Relaxed structures: Ni3AgSb2Bi

A uniaxial stress strained Ni3AgSb2Bi along [001]. Positive strain is tensile. Indices refer to the conventional cell of the ordered crystal (Cm). The atoms and the rest of the lattice relaxed, so that the only stress is the imposed one.

Ni3AgSb2Bi (Cm), -1.5% uniaxial strain along [001], relaxed in r2SCAN (VASP):
{"group": "Cm", "cell": {"a": 12.578, "b": 4.128, "c": 4.966, "beta": 99.93}, "sites": [["Ag", "2a", 0.0833, 0.5, 0.2948], ["Bi", "2a", 0.4359, 0, 0.6785], ["Ni", "2a", 0.2284, 0, 0.3436], ["Ni", "2a", 0.2736, 0.5, 0.6794], ["Ni", "2a", 0.4911, 0.5, 0.999], ["Sb", "2a", 0.1656, 0, 0.8132], ["Sb", "2a", 0.3221, 0.5, 0.1917]]}

Ni3AgSb2Bi (Cm), -1.5% uniaxial strain along [001], relaxed in PBEsol (VASP):
{"group": "Cm", "cell": {"a": 12.371, "b": 4.125, "c": 4.941, "beta": 101.45}, "sites": [["Ag", "2a", 0.0824, 0.5, 0.3009], ["Bi", "2a", 0.4364, 0, 0.6855], ["Ni", "2a", 0.2251, 0, 0.3357], ["Ni", "2a", 0.2752, 0.5, 0.6763], ["Ni", "2a", 0.4938, 0.5, 0.0074], ["Sb", "2a", 0.164, 0, 0.8015], ["Sb", "2a", 0.3231, 0.5, 0.1926]]}

Ni3AgSb2Bi (Cm), -0.75% uniaxial strain along [001], relaxed in r2SCAN (VASP):
{"group": "Cm", "cell": {"a": 12.539, "b": 4.119, "c": 5.004, "beta": 100.02}, "sites": [["Ag", "2a", 0.0827, 0.5, 0.2951], ["Bi", "2a", 0.4359, 0, 0.6787], ["Ni", "2a", 0.2281, 0, 0.3433], ["Ni", "2a", 0.274, 0.5, 0.6798], ["Ni", "2a", 0.4911, 0.5, 0.9982], ["Sb", "2a", 0.166, 0, 0.8134], ["Sb", "2a", 0.3222, 0.5, 0.1914]]}

Ni3AgSb2Bi (Cm), -0.75% uniaxial strain along [001], relaxed in PBEsol (VASP):
{"group": "Cm", "cell": {"a": 12.33, "b": 4.116, "c": 4.978, "beta": 101.56}, "sites": [["Ag", "2a", 0.0818, 0.5, 0.3013], ["Bi", "2a", 0.4365, 0, 0.6859], ["Ni", "2a", 0.2248, 0, 0.3354], ["Ni", "2a", 0.2754, 0.5, 0.6766], ["Ni", "2a", 0.494, 0.5, 0.0066], ["Sb", "2a", 0.1645, 0, 0.8017], ["Sb", "2a", 0.3232, 0.5, 0.1925]]}

Ni3AgSb2Bi (Cm), +0.75% uniaxial strain along [001], relaxed in r2SCAN (VASP):
{"group": "Cm", "cell": {"a": 12.469, "b": 4.097, "c": 5.079, "beta": 100.15}, "sites": [["Ag", "2a", 0.0817, 0.5, 0.2957], ["Bi", "2a", 0.4358, 0, 0.679], ["Ni", "2a", 0.2278, 0, 0.3431], ["Ni", "2a", 0.2744, 0.5, 0.6805], ["Ni", "2a", 0.4912, 0.5, 0.9967], ["Sb", "2a", 0.1667, 0, 0.8142], ["Sb", "2a", 0.3224, 0.5, 0.1908]]}

Ni3AgSb2Bi (Cm), +0.75% uniaxial strain along [001], relaxed in PBEsol (VASP):
{"group": "Cm", "cell": {"a": 12.254, "b": 4.098, "c": 5.054, "beta": 101.79}, "sites": [["Ag", "2a", 0.0805, 0.5, 0.3021], ["Bi", "2a", 0.4364, 0, 0.6865], ["Ni", "2a", 0.2243, 0, 0.3349], ["Ni", "2a", 0.2757, 0.5, 0.6771], ["Ni", "2a", 0.4943, 0.5, 0.0052], ["Sb", "2a", 0.1653, 0, 0.8021], ["Sb", "2a", 0.3234, 0.5, 0.1921]]}

Ni3AgSb2Bi (Cm), +1.5% uniaxial strain along [001], relaxed in r2SCAN (VASP):
{"group": "Cm", "cell": {"a": 12.438, "b": 4.085, "c": 5.117, "beta": 100.21}, "sites": [["Ag", "2a", 0.0812, 0.5, 0.296], ["Bi", "2a", 0.4357, 0, 0.679], ["Ni", "2a", 0.2277, 0, 0.3431], ["Ni", "2a", 0.2745, 0.5, 0.6809], ["Ni", "2a", 0.4913, 0.5, 0.9961], ["Sb", "2a", 0.1671, 0, 0.8145], ["Sb", "2a", 0.3224, 0.5, 0.1903]]}

Ni3AgSb2Bi (Cm), +1.5% uniaxial strain along [001], relaxed in PBEsol (VASP):
{"group": "Cm", "cell": {"a": 12.218, "b": 4.089, "c": 5.091, "beta": 101.91}, "sites": [["Ag", "2a", 0.08, 0.5, 0.3026], ["Bi", "2a", 0.4364, 0, 0.6868], ["Ni", "2a", 0.2242, 0, 0.3346], ["Ni", "2a", 0.2757, 0.5, 0.6774], ["Ni", "2a", 0.4945, 0.5, 0.0046], ["Sb", "2a", 0.1657, 0, 0.8023], ["Sb", "2a", 0.3236, 0.5, 0.1917]]}

Ni3AgSb2Bi (Cm), +1.5% uniaxial strain along [001], other dimensions held, relaxed in r2SCAN (VASP):
{"group": "Cm", "cell": {"a": 12.509, "b": 4.107, "c": 5.117, "beta": 100.24}, "sites": [["Ag", "2a", 0.0817, 0.5, 0.2959], ["Bi", "2a", 0.4356, 0, 0.6791], ["Ni", "2a", 0.2284, 0, 0.3436], ["Ni", "2a", 0.2741, 0.5, 0.6809], ["Ni", "2a", 0.491, 0.5, 0.9956], ["Sb", "2a", 0.167, 0, 0.8147], ["Sb", "2a", 0.3223, 0.5, 0.1903]]}

Ni3AgSb2Bi (Cm), +1.5% uniaxial strain along [001], other dimensions held, relaxed in PBEsol (VASP):
{"group": "Cm", "cell": {"a": 12.298, "b": 4.107, "c": 5.091, "beta": 101.85}, "sites": [["Ag", "2a", 0.0806, 0.5, 0.3021], ["Bi", "2a", 0.4363, 0, 0.6864], ["Ni", "2a", 0.2247, 0, 0.3354], ["Ni", "2a", 0.2753, 0.5, 0.6773], ["Ni", "2a", 0.4941, 0.5, 0.0042], ["Sb", "2a", 0.1656, 0, 0.8029], ["Sb", "2a", 0.3234, 0.5, 0.1916]]}
